Relaxed structures: CeFe2Si2

Films of CeFe2Si2 with (101) faces were cut to different thicknesses. Each has the bulk's composition, and bare surfaces. Indices refer to the conventional cell of the ordered crystal (I4/mmm). The in-plane lattice was held at the bulk's, and all atoms relaxed.

CeFe2Si2 (I4/mmm), relaxed in LDA (VASP):
{"group": "I4/mmm", "cell": {"a": 3.945, "c": 9.335}, "sites": [["Ce", "2a", 0, 0, 0], ["Fe", "4d", 0, 0.5, 0.25], ["Si", "4e", 0, 0, 0.3638]]}

The (101) surface of CeFe2Si2 (I4/mmm), 3.6 Å film, relaxed in LDA (VASP) (doubtful):
5
Lattice="5.4376 0 0 -1.4311 3.6763 0 0 0 15.6437" pbc="T T F"
Si 0.277 2.225 6.383
Fe 1.617 0.629 7.217
Ce 2.575 3.119 7.822
Fe -0.472 1.933 8.427
Si 0.867 0.338 9.26

The (101) surface of CeFe2Si2 (I4/mmm), 7.3 Å film, relaxed in LDA (VASP) (doubtful):
10
Lattice="5.4376 0 0 -1.4311 3.6763 0 0 0 19.2776" pbc="T T F"
Si -0.36 1.977 6.602
Fe 0.381 0.148 7.452
Ce 2.304 3.014 7.737
Fe -0.044 2.099 8.917
Si 1.561 0.608 9.334
Si 3.59 1.397 9.944
Fe 3.764 3.582 10.36
Ce 1.415 2.668 11.541
Fe -0.668 1.857 11.826
Si 0.073 0.028 12.675

The (101) surface of CeFe2Si2 (I4/mmm), 10.9 Å film, relaxed in LDA (VASP) (doubtful):
15
Lattice="5.4376 0 0 -1.4311 3.6763 0 0 0 22.9115" pbc="T T F"
Si -0.034 2.103 6.473
Fe 1.405 0.547 7.067
Ce 2.633 3.142 7.648
Fe -0.176 2.048 8.729
Si 1.464 0.57 9.24
Si 3.623 1.41 10.126
Fe 3.806 3.598 10.551
Ce 1.144 2.562 11.456
Fe 3.92 1.526 12.36
Si 0.097 0.038 12.785
Si 2.256 0.878 13.672
Fe 2.465 3.076 14.182
Ce -0.344 1.983 15.264
Fe 2.315 0.901 15.844
Si 2.323 3.021 16.439
